Relaxed structures: K2SO3

In K2SO3, one O atom in 18 was replaced by N or Cl. All runs used one cell of 36 atoms, in which the atoms and the lattice relaxed.

K2SO3 (P-3m1), relaxed in PBEsol:
{"group": "P-3m1", "cell": {"a": 5.936, "c": 6.959}, "sites": [["K", "1a", 0, 0, 0], ["K", "1b", 0, 0, 0.5], ["K", "2d", "1/3", "2/3", 0.8237], ["O", "6i", 0.1963, 0.3926, 0.2321], ["S", "2d", "1/3", "2/3", 0.3209]]}

N substituting for O in K2SO3 (P-3m1), 1 in 18, spin-polarized, relaxed in PBEsol:
36
Lattice="3.0291 -5.184 -7.0281 -5.9098 -0.0207 -6.9491 3.0183 5.1239 -6.9881" pbc="T T T"
K 0.102 -0.117 -17.487
O 0.25 1.875 -15.698
O -1.627 -1.103 -15.609
O 1.815 -1.146 -15.576
K 0.081 -0.061 -13.978
K 6.008 -0.033 -14.005
K -2.908 -1.756 -12.765
K 3.047 -1.768 -12.785
K 0.043 3.416 -12.635
O 0.083 -2.071 -12.352
O -1.674 0.98 -12.365
O 1.83 0.986 -12.395
O 4.272 0.994 -12.382
O -1.167 -4.17 -12.325
O -2.922 3.078 -12.333
S 0.09 -3.489 -11.755
S 3.045 1.678 -11.753
S -2.89 1.668 -11.716
K 0.125 -0.023 -10.505
S 3.017 -1.726 -9.249
S 0.02 3.401 -9.208
S -2.901 -1.756 -9.055
O 2.978 -3.143 -8.653
O -1.534 -1.142 -8.712
O 1.847 -0.983 -8.582
O 0.098 1.982 -8.623
O 1.223 4.148 -8.61
N -4.118 -1.044 -8.514
K 0.067 -3.481 -8.272
K -2.968 1.695 -8.207
K 3.001 1.729 -8.246
K 0.048 -0.019 -6.982
O -1.756 0.98 -5.409
O 1.793 0.97 -5.352
O 0.024 -2.021 -5.342
K 0.016 -0.001 -3.473

Cl substituting for O in K2SO3 (P-3m1), 1 in 18, spin-polarized, relaxed in PBEsol:
36
Lattice="3.2227 -5.2902 -7.2848 -5.9418 -0.0982 -6.9891 3.1715 5.0101 -7.0928" pbc="T T T"
K 0.255 -0.451 -17.812
O 1.043 1.519 -16.334
O 1.951 -1.583 -15.854
O -1.469 -1.247 -15.809
K 0.35 -0.054 -14.325
K 6.102 -0.133 -14.142
K 3.167 -2.12 -13.187
K -2.541 -1.814 -13.077
O 2.392 0.487 -12.79
O 0.278 -2.195 -12.743
O -0.991 -4.291 -12.588
O -1.568 0.919 -12.554
O 4.65 1.409 -12.639
K 0.01 3.397 -12.609
O -3.043 2.877 -12.361
S 0.283 -3.587 -12.083
S 3.25 1.501 -12.003
S -2.846 1.435 -11.848
K 0.52 -0.081 -10.801
S -2.016 -2.15 -9.954
S 3.221 -1.809 -9.433
S 0.037 3.26 -9.239
O -1.176 -1.188 -9.128
O 3.249 -3.268 -8.938
O 2.032 -1.159 -8.694
O 0.286 1.829 -8.725
O 1.149 4.115 -8.596
K 0.426 -3.568 -8.428
Cl -4.275 -1.293 -8.305
K 2.941 1.506 -8.213
K -3.031 1.601 -8.217
K 0.062 -0.242 -7.068
O 1.937 0.732 -5.489
O -1.772 0.95 -5.492
O -0.476 -2.13 -5.298
K -0.078 -0.073 -3.518
